Relaxed structures: Ca2P

Biaxial strain was applied to Ca2P in the (0001) plane. Positive strain is tensile. The atoms and the rest of the lattice relaxed, so that the only stress is the imposed one.

Ca2P (R-3m), relaxed in r2SCAN+D3(BJ) (VASP):
{"group": "R-3m", "cell": {"a": 4.197, "c": 20.209}, "sites": [["Ca", "6c", 0, 0, 0.2615], ["P", "3a", 0, 0, 0]]}

Ca2P (R-3m), relaxed in LDA (CP2K):
{"group": "R-3m", "cell": {"a": 4.134, "c": 19.737}, "sites": [["Ca", "6c", 0, 0, 0.2599], ["P", "3a", 0, 0, 0]]}

Ca2P (R-3m), -0.5% biaxial strain in the (0001) plane, relaxed in r2SCAN+D3(BJ) (VASP):
{"group": "R-3m", "cell": {"a": 4.176, "c": 20.26}, "sites": [["Ca", "6c", 0, 0, 0.2614], ["P", "3a", 0, 0, 0]]}

Ca2P (R-3m), -0.5% biaxial strain in the (0001) plane, relaxed in PBE+D3(BJ) (GPAW):
{"group": "R-3m", "cell": {"a": 4.143, "c": 19.729}, "sites": [["Ca", "6c", 0, 0, 0.2591], ["P", "3a", 0, 0, 0]]}

Ca2P (R-3m), -0.5% biaxial strain in the (0001) plane, relaxed in LDA (CP2K):
{"group": "R-3m", "cell": {"a": 4.114, "c": 19.812}, "sites": [["Ca", "6c", 0, 0, 0.2598], ["P", "3a", 0, 0, 0]]}

Ca2P (R-3m), -1% biaxial strain in the (0001) plane, relaxed in r2SCAN+D3(BJ) (VASP):
{"group": "R-3m", "cell": {"a": 4.155, "c": 20.311}, "sites": [["Ca", "6c", 0, 0, 0.2613], ["P", "3a", 0, 0, 0]]}

Ca2P (R-3m), -1% biaxial strain in the (0001) plane, relaxed in PBE+D3(BJ) (GPAW):
{"group": "R-3m", "cell": {"a": 4.122, "c": 19.795}, "sites": [["Ca", "6c", 0, 0, 0.259], ["P", "3a", 0, 0, 0]]}

Ca2P (R-3m), -1% biaxial strain in the (0001) plane, relaxed in LDA (CP2K):
{"group": "R-3m", "cell": {"a": 4.093, "c": 19.88}, "sites": [["Ca", "6c", 0, 0, 0.2597], ["P", "3a", 0, 0, 0]]}

Ca2P (R-3m), -1.5% biaxial strain in the (0001) plane, relaxed in r2SCAN+D3(BJ) (VASP):
{"group": "R-3m", "cell": {"a": 4.134, "c": 20.361}, "sites": [["Ca", "6c", 0, 0, 0.2611], ["P", "3a", 0, 0, 0]]}

Ca2P (R-3m), -1.5% biaxial strain in the (0001) plane, relaxed in PBE+D3(BJ) (GPAW):
{"group": "R-3m", "cell": {"a": 4.101, "c": 19.856}, "sites": [["Ca", "6c", 0, 0, 0.2589], ["P", "3a", 0, 0, 0]]}

Ca2P (R-3m), -1.5% biaxial strain in the (0001) plane, relaxed in LDA (CP2K):
{"group": "R-3m", "cell": {"a": 4.072, "c": 19.945}, "sites": [["Ca", "6c", 0, 0, 0.2596], ["P", "3a", 0, 0, 0]]}

Ca2P (R-3m), -1.5% biaxial strain in the (0001) plane, other dimensions held, relaxed in r2SCAN+D3(BJ) (VASP):
{"group": "R-3m", "cell": {"a": 4.134, "c": 20.208}, "sites": [["Ca", "6c", 0, 0, 0.2607], ["P", "3a", 0, 0, 0]]}

Ca2P (R-3m), -1.5% biaxial strain in the (0001) plane, other dimensions held, relaxed in PBE+D3(BJ) (GPAW):
{"group": "R-3m", "cell": {"a": 4.101, "c": 19.646}, "sites": [["Ca", "6c", 0, 0, 0.2583], ["P", "3a", 0, 0, 0]]}

Ca2P (R-3m), -1.5% biaxial strain in the (0001) plane, other dimensions held, relaxed in LDA (CP2K):
{"group": "R-3m", "cell": {"a": 4.072, "c": 19.741}, "sites": [["Ca", "6c", 0, 0, 0.2591], ["P", "3a", 0, 0, 0]]}
